Relaxed structures: ScCoPtGa

Films of ScCoPtGa with (110) faces were cut to different thicknesses. Each has the bulk's composition, and bare surfaces. The in-plane lattice was held at the bulk's, and all atoms relaxed.

The (110) surface of ScCoPtGa (F-43m), 4.3 Å film, spin-polarized, relaxed in PBEsol (VASP):
8
Lattice="6.1367 0 0 0 4.3393 0 0 0 15.1696" pbc="T T F"
Sc 3.028 2.17 6.283
Ga 6.082 2.17 6.523
Pt 1.326 0 6.651
Co 4.905 0 6.841
Co 1.837 2.17 8.328
Pt 4.394 2.17 8.518
Ga 3.014 0 8.646
Sc 6.097 0 8.886

The (110) surface of ScCoPtGa (F-43m), 6.5 Å film, spin-polarized, relaxed in PBEsol (VASP):
12
Lattice="6.1367 0 0 0 4.3393 0 0 0 17.3392" pbc="T T F"
Sc 3.085 2.17 6.365
Ga 6.096 2.17 6.465
Pt 1.441 0 6.589
Co 4.732 0 6.71
Ga 3.044 0 8.67
Sc 6.121 0 8.67
Co 1.658 2.17 8.67
Pt 4.495 2.17 8.67
Co 4.732 0 10.63
Pt 1.441 0 10.75
Ga 6.096 2.17 10.874
Sc 3.085 2.17 10.974

The (110) surface of ScCoPtGa (F-43m), 8.7 Å film, spin-polarized, relaxed in PBEsol (VASP):
16
Lattice="6.1367 0 0 0 4.3393 0 0 0 19.5089" pbc="T T F"
Sc 3.079 2.17 6.361
Ga 6.101 2.17 6.403
Pt 1.375 0 6.61
Co 4.794 0 6.727
Ga 3.043 0 8.587
Co 1.587 2.17 8.556
Pt 4.578 2.17 8.601
Sc 6.126 0 8.776
Sc 3.058 2.17 10.733
Pt 1.51 0 10.908
Ga 6.111 2.17 10.922
Co 4.656 0 10.953
Co 1.725 2.17 12.782
Pt 4.444 2.17 12.899
Sc 0.011 0 13.148
Ga 3.032 0 13.105
